Crystal record: BeCd3SeTe3 (Pmm2)

This crystal was built from MgCd3SeTe3 (Pmm2; itself made from CdTe by substitution) by replacing Mg by Be.

How was it computed?
We optimised the atoms and lattice with plane-wave r2SCAN in our DFT code, keeping the symmetry. We then ran G0W0@r2SCAN (VASP) on the result. For comparison we relaxed it with PBEsol (our DFT code) and MS-PBEl (VASP).

Computing times, on virtual CPUs of a shared AMD EPYC server
Method | k-points | One run
r2SCAN (our DFT code) | 6×6×2 | 81 s on 1 CPU
PBEsol (our DFT code) | 6×6×2 | 49 s on 1 CPU
MS-PBEl (VASP) | 6×6×2 | not given
HSE06 (VASP) | 3×3×1 | not given
G0W0@r2SCAN (VASP) | 3×3×1 | not given
evGW0@r2SCAN (VASP) | 3×3×1 | not given
One run is the wall time to compute the 8-atom cell from scratch, at fixed geometry with those k-points, plus any analysis of its bands, orbitals and charges, which differs between methods.

The G0W0@r2SCAN gap is rough, as its basis and k-mesh aren't fully converged. Spin-orbit coupling is left out of the properties listed below, though the crystal holds Te. MS-PBEl is a meta-GGA “made simple”, meant for molecules on metals. MS-PBEl typically makes a semiconductor's gap 0.7 eV too narrow.

Where are the atoms?
Orthorhombic, Pmm2 (No. 25), with a = 4.339 Å, b = 4.377 Å, c = 12.697 Å
Be 1d (1/2, 1/2, 0.7379)
Se 1b (0, 1/2, 0.6536)
Cd 1a (0, 0, 0.9771), 1a (0, 0, 0.5326), 1d (1/2, 1/2, 0.2550)
Te 1c (1/2, 0, 0.3926), 1b (0, 1/2, 0.1148), 1c (1/2, 0, 0.8363)

Be has 2 Se at 2.42 and 2 Te at 2.52 Å.

What does the calculation predict?
Property | r2SCAN | G0W0@r2SCAN | PBEsol | MS-PBEl
Band gap (eV) | 1.30 | 1.82 | 0.80 | 1.06
Formation energy (eV/atom) | −0.539 | n/a | −0.375 | −0.432
Volume per atom (Å³) | 30.14 | n/a | 29.26 | 30.38
Mean static permittivity | 12.5 | n/a | n/a | n/a
Bulk modulus (GPa) | n/a | n/a | 48 | n/a
Harmonic-mean electron mass (m_e) | 0.123 | n/a | 0.090 | 0.107

In r2SCAN the gap is direct; the valence edge is mainly Te p; the conduction edge is mainly Cd s and Te s. The self-consistent evGW0@r2SCAN in the program VASP gives a band gap of 1.92 eV.

What is known of its stability?
At 0 K, r2SCAN finds no imaginary vibration at the zone centre.